Relaxed structures: Ti4CuAl5

One point defect at a time was put into Ti4CuAl5: Al vacancy (site 4 of 5); Al vacancy (site 5 of 5); Ti vacancy (site 4 of 4). The perfect cell has 40 atoms. Its lattice was held, and the atoms relaxed.

A neutral Al vacancy (site 4 of 5) in Ti4CuAl5 (P3m1), 40-atom cell, relaxed in r2SCAN:
{"group": "P3m1", "cell": {"a": 5.751, "c": 22.279}, "sites": [["Al", "1b", "1/3", "2/3", 0.0587], ["Al", "1b", "1/3", "2/3", 0.439], ["Al", "1c", "2/3", "1/3", 0.5401], ["Al", "1c", "2/3", "1/3", 0.7451], ["Al", "3d", 0.1662, 0.3325, 0.5402], ["Al", "3d", 0.1667, 0.3334, 0.7449], ["Al", "3d", 0.3323, 0.1661, 0.4383], ["Al", "3d", 0.3332, 0.1666, 0.2635], ["Al", "3d", 0.3335, 0.1668, 0.057], ["Cu", "1c", "2/3", "1/3", 0.3515], ["Cu", "3d", 0.1712, 0.3424, 0.3506], ["Ti", "1b", "1/3", "2/3", 0.6416], ["Ti", "1b", "1/3", "2/3", 0.8504], ["Ti", "1c", "2/3", "1/3", 0.1604], ["Ti", "1c", "2/3", "1/3", 0.9519], ["Ti", "3d", 0.1602, 0.3203, 0.1607], ["Ti", "3d", 0.1666, 0.3332, 0.9523], ["Ti", "3d", 0.3325, 0.1662, 0.8501], ["Ti", "3d", 0.3342, 0.1671, 0.6421]]}

A neutral Al vacancy (site 4 of 5) in Ti4CuAl5 (P3m1), 40-atom cell, relaxed in PBEsol:
{"group": "P3m1", "cell": {"a": 5.724, "c": 22.19}, "sites": [["Al", "1a", 0, 0, 0.0583], ["Al", "1a", 0, 0, 0.4392], ["Al", "1b", "1/3", "2/3", 0.5404], ["Al", "1b", "1/3", "2/3", 0.7456], ["Al", "3d", 0.0004, 0.5002, 0.0568], ["Al", "3d", 0.0007, 0.5003, 0.2632], ["Al", "3d", 0.3333, 0.1667, 0.7454], ["Al", "3d", 0.3344, 0.1672, 0.5411], ["Al", "3d", 0.501, 0.0021, 0.4374], ["Cu", "1b", "1/3", "2/3", 0.3512], ["Cu", "3d", 0.318, 0.159, 0.3496], ["Ti", "1a", 0, 0, 0.6425], ["Ti", "1a", 0, 0, 0.8507], ["Ti", "1b", "1/3", "2/3", 0.1601], ["Ti", "1b", "1/3", "2/3", 0.9519], ["Ti", "3d", 0.0015, 0.5008, 0.6428], ["Ti", "3d", 0.3336, 0.1668, 0.9523], ["Ti", "3d", 0.3461, 0.1731, 0.1604], ["Ti", "3d", 0.5004, 0.0009, 0.8504]]}

A neutral Al vacancy (site 5 of 5) in Ti4CuAl5 (P3m1), 40-atom cell, relaxed in r2SCAN:
{"group": "P3m1", "cell": {"a": 5.751, "c": 22.279}, "sites": [["Al", "1a", 0, 0, 0.2601], ["Al", "1a", 0, 0, 0.4393], ["Al", "1b", "1/3", "2/3", 0.5408], ["Al", "1b", "1/3", "2/3", 0.7449], ["Al", "3d", 0.0003, 0.5001, 0.2625], ["Al", "3d", 0.0046, 0.5023, 0.0568], ["Al", "3d", 0.3326, 0.1663, 0.7457], ["Al", "3d", 0.3332, 0.1666, 0.5408], ["Al", "3d", 0.5003, 0.0005, 0.439], ["Cu", "1b", "1/3", "2/3", 0.3509], ["Cu", "3d", 0.3303, 0.1651, 0.3506], ["Ti", "1a", 0, 0, 0.6424], ["Ti", "1a", 0, 0, 0.8523], ["Ti", "1b", "1/3", "2/3", 0.1599], ["Ti", "1b", "1/3", "2/3", 0.9531], ["Ti", "3d", 0.0057, 0.5029, 0.85], ["Ti", "3d", 0.3468, 0.1734, 0.1604], ["Ti", "3d", 0.3468, 0.1734, 0.9515], ["Ti", "3d", 0.5004, 0.0009, 0.6424]]}

A neutral Al vacancy (site 5 of 5) in Ti4CuAl5 (P3m1), 40-atom cell, relaxed in PBEsol:
{"group": "P3m1", "cell": {"a": 5.724, "c": 22.19}, "sites": [["Al", "1a", 0, 0, 0.2594], ["Al", "1a", 0, 0, 0.439], ["Al", "1b", "1/3", "2/3", 0.5416], ["Al", "1b", "1/3", "2/3", 0.7455], ["Al", "3d", 0.0005, 0.5002, 0.2618], ["Al", "3d", 0.0053, 0.5026, 0.0563], ["Al", "3d", 0.3328, 0.1664, 0.7462], ["Al", "3d", 0.3331, 0.1666, 0.5417], ["Al", "3d", 0.5003, 0.0006, 0.4387], ["Cu", "1b", "1/3", "2/3", 0.3504], ["Cu", "3d", 0.3298, 0.1649, 0.35], ["Ti", "1a", 0, 0, 0.6431], ["Ti", "1a", 0, 0, 0.8524], ["Ti", "1b", "1/3", "2/3", 0.1595], ["Ti", "1b", "1/3", "2/3", 0.9529], ["Ti", "3d", 0.0052, 0.5026, 0.8505], ["Ti", "3d", 0.3451, 0.1726, 0.9514], ["Ti", "3d", 0.3469, 0.1735, 0.1599], ["Ti", "3d", 0.5003, 0.0007, 0.6432]]}

A neutral Ti vacancy (site 4 of 4) in Ti4CuAl5 (P3m1), 40-atom cell, relaxed in r2SCAN:
{"group": "P3", "cell": {"a": 5.751, "c": 22.279}, "sites": [["Al", "1a", 0, 0, 0.541], ["Al", "1a", 0, 0, 0.7462], ["Al", "1c", "2/3", "1/3", 0.0579], ["Al", "1c", "2/3", "1/3", 0.2616], ["Al", "1c", "2/3", "1/3", 0.4377], ["Al", "3d", 0.1275, 0.3275, 0.259], ["Al", "3d", 0.1287, 0.3339, 0.0594], ["Al", "3d", 0.1639, 0.3328, 0.4385], ["Al", "3d", 0.4953, 0.4953, 0.7462], ["Al", "3d", 0.4989, 0.4987, 0.5407], ["Cu", "1a", 0, 0, 0.3488], ["Cu", "3d", 0.0065, 0.5159, 0.3496], ["Ti", "1a", 0, 0, 0.9528], ["Ti", "1c", "2/3", "1/3", 0.6424], ["Ti", "1c", "2/3", "1/3", 0.8519], ["Ti", "3d", 0.1575, 0.3339, 0.8518], ["Ti", "3d", 0.1652, 0.334, 0.6428], ["Ti", "3d", 0.4221, 0.4081, 0.1597], ["Ti", "3d", 0.4843, 0.4839, 0.9537]]}

A neutral Ti vacancy (site 4 of 4) in Ti4CuAl5 (P3m1), 40-atom cell, relaxed in PBEsol:
{"group": "P3", "cell": {"a": 5.724, "c": 22.19}, "sites": [["Al", "1a", 0, 0, 0.5418], ["Al", "1a", 0, 0, 0.7468], ["Al", "1c", "2/3", "1/3", 0.0576], ["Al", "1c", "2/3", "1/3", 0.2611], ["Al", "1c", "2/3", "1/3", 0.4371], ["Al", "3d", 0.1284, 0.3275, 0.2582], ["Al", "3d", 0.1296, 0.334, 0.0591], ["Al", "3d", 0.1631, 0.3327, 0.4381], ["Al", "3d", 0.4949, 0.4949, 0.7468], ["Al", "3d", 0.4987, 0.4983, 0.5415], ["Cu", "1a", 0, 0, 0.3482], ["Cu", "3d", 0.0074, 0.5167, 0.349], ["Ti", "1a", 0, 0, 0.9525], ["Ti", "1c", "2/3", "1/3", 0.6432], ["Ti", "1c", "2/3", "1/3", 0.8523], ["Ti", "3d", 0.1562, 0.334, 0.8522], ["Ti", "3d", 0.165, 0.3341, 0.6436], ["Ti", "3d", 0.4249, 0.41, 0.1594], ["Ti", "3d", 0.4827, 0.4824, 0.9536]]}
